Relaxed structures: Y8Sb3Te4

In Y8Sb3Te4, one Sb atom in 6 (site 1 of 2) was replaced by As, Nb or Bi. All runs used one cell of 30 atoms, in which the atoms and the lattice relaxed.

As substituting for Sb (site 1 of 2) in Y8Sb3Te4 (C2/m), 1 in 6, relaxed in r2SCAN:
{"group": "C2/m", "cell": {"a": 12.209, "b": 12.198, "c": 12.174, "beta": 90.26}, "sites": [["As", "2a", 0, 0, 0], ["Sb", "2d", 0, 0.5, 0.5], ["Sb", "4e", 0.25, 0.25, 0], ["Sb", "4f", 0.25, 0.25, 0.5], ["Te", "2b", 0, 0.5, 0], ["Te", "2c", 0, 0, 0.5], ["Te", "4i", 0.2493, 0, 0.7505], ["Te", "8j", 0.0006, 0.2499, 0.7503], ["Y", "4g", 0, 0.2347, 0], ["Y", "4h", 0, 0.2535, 0.5], ["Y", "4i", 0.0035, 0.5, 0.7481], ["Y", "4i", 0.0047, 0, 0.2355], ["Y", "4i", 0.2383, 0, 0.0083], ["Y", "4i", 0.2476, 0.5, 0.5083], ["Y", "8j", 0.2494, 0.2443, 0.249]]}

As substituting for Sb (site 1 of 2) in Y8Sb3Te4 (C2/m), 1 in 6, relaxed in PBEsol:
{"group": "C2/m", "cell": {"a": 12.04, "b": 12.032, "c": 12.006, "beta": 90.2}, "sites": [["As", "2a", 0, 0, 0], ["Sb", "2d", 0, 0.5, 0.5], ["Sb", "4e", 0.25, 0.25, 0], ["Sb", "4f", 0.25, 0.25, 0.5], ["Te", "2b", 0, 0.5, 0], ["Te", "2c", 0, 0, 0.5], ["Te", "4i", 0.2494, 0, 0.75], ["Te", "8j", 0.0001, 0.2499, 0.7502], ["Y", "4g", 0, 0.2359, 0], ["Y", "4h", 0, 0.2528, 0.5], ["Y", "4i", 0.0028, 0.5, 0.7487], ["Y", "4i", 0.0036, 0, 0.2365], ["Y", "4i", 0.239, 0, 0.0069], ["Y", "4i", 0.2482, 0.5, 0.5078], ["Y", "8j", 0.2499, 0.2453, 0.2492]]}

Nb substituting for Sb (site 1 of 2) in Y8Sb3Te4 (C2/m), 1 in 6, relaxed in r2SCAN:
30
Lattice="0.0681 -6.2493 6.2178 -0.1323 6.0158 5.9874 -12.1644 0.2026 0.1179" pbc="T T T"
Te -9.351 0.014 2.913
Sb -0.106 2.91 2.898
Sb -6.185 3.041 3.011
Y -6.19 -0.02 3.12
Y -9.241 3.107 3.05
Y -3.042 -3.014 3.16
Y -0.399 -0.16 3.237
Y -3.12 -0.057 6.045
Y -0.229 -2.938 6.054
Y -9.184 -0.184 6.076
Sb -6.157 -0.059 6.146
Te -9.212 2.882 6.119
Y -6.173 2.963 6.063
Te -3.098 3.046 6.1
Te -5.964 6.075 6.052
Te -9.371 -3.274 6.222
Y -6.297 -3.088 6.164
Te -3.234 -3.124 6.221
Y -12.175 3.771 6.165
Y -2.352 -6.103 6.341
Te -12.198 0.319 6.451
Nb -11.489 -5.471 6.889
Sb -0.146 2.838 9.035
Sb -6.222 2.942 9.113
Y -6.291 -0.137 9.184
Te -3.129 -0.084 9.193
Y -9.272 2.962 9.179
Y -3.062 -3.142 9.278
Y -12.109 0.042 9.791
Y -9.029 -0.312 11.904

Nb substituting for Sb (site 1 of 2) in Y8Sb3Te4 (C2/m), 1 in 6, relaxed in PBEsol:
30
Lattice="0.0616 -6.1657 6.1387 -0.1529 5.9054 5.8815 -11.9906 0.2164 0.1439" pbc="T T T"
Te -9.258 0.004 2.862
Y -9.111 3.045 2.996
Sb -6.101 2.992 2.969
Y -3.003 -2.953 3.133
Y -6.143 -0.021 3.07
Y -0.408 -0.154 3.227
Y -0.254 -2.858 5.98
Y -9.078 -0.206 5.976
Y -3.083 -0.058 5.983
Te -9.103 2.82 6.018
Y -6.1 2.914 5.976
Te -3.064 2.998 6.014
Te -5.848 5.976 5.957
Te -9.282 -3.254 6.134
Y -6.249 -3.062 6.093
Te -3.221 -3.084 6.145
Sb -6.085 -0.071 6.062
Y -12.019 3.689 6.079
Y -2.344 -6.013 6.273
Te -12.03 0.373 6.422
Nb -11.312 -5.371 6.856
Sb -0.171 2.77 8.888
Sb -0.046 -3.31 8.977
Y -9.16 2.885 9.028
Sb -6.157 2.875 8.981
Y -6.199 -0.151 9.062
Te -3.091 -0.088 9.074
Y -3.031 -3.104 9.155
Y -11.95 0.027 9.665
Y -8.879 -0.337 11.769

Bi substituting for Sb (site 1 of 2) in Y8Sb3Te4 (C2/m), 1 in 6, relaxed in r2SCAN:
{"group": "C2/m", "cell": {"a": 12.275, "b": 12.259, "c": 12.239, "beta": 90.31}, "sites": [["Bi", "2a", 0, 0, 0], ["Sb", "2d", 0, 0.5, 0.5], ["Sb", "4e", 0.25, 0.25, 0], ["Sb", "4f", 0.25, 0.25, 0.5], ["Te", "2b", 0, 0.5, 0], ["Te", "2c", 0, 0, 0.5], ["Te", "4i", 0.25, 0.5, 0.25], ["Te", "8j", 0.0002, 0.2499, 0.2499], ["Y", "4g", 0, 0.2494, 0], ["Y", "4h", 0, 0.2543, 0.5], ["Y", "4i", 0.0033, 0, 0.2505], ["Y", "4i", 0.0033, 0.5, 0.7467], ["Y", "4i", 0.2473, 0.5, 0.5076], ["Y", "4i", 0.2498, 0.5, 0.9921], ["Y", "8j", 0.2498, 0.2555, 0.7497]]}

Bi substituting for Sb (site 1 of 2) in Y8Sb3Te4 (C2/m), 1 in 6, relaxed in PBEsol:
{"group": "C2/m", "cell": {"a": 12.107, "b": 12.093, "c": 12.073, "beta": 90.26}, "sites": [["Bi", "2a", 0, 0, 0], ["Sb", "2d", 0, 0.5, 0.5], ["Sb", "4e", 0.25, 0.25, 0], ["Sb", "4f", 0.25, 0.25, 0.5], ["Te", "2b", 0, 0.5, 0], ["Te", "2c", 0, 0, 0.5], ["Te", "4i", 0.2499, 0.5, 0.2499], ["Te", "8j", 0, 0.2499, 0.2499], ["Y", "4g", 0, 0.2503, 0], ["Y", "4h", 0, 0.2533, 0.5], ["Y", "4i", 0.0021, 0, 0.2511], ["Y", "4i", 0.0022, 0.5, 0.7474], ["Y", "4i", 0.2478, 0.5, 0.5063], ["Y", "4i", 0.2492, 0.5, 0.9933], ["Y", "8j", 0.25, 0.2455, 0.2502]]}
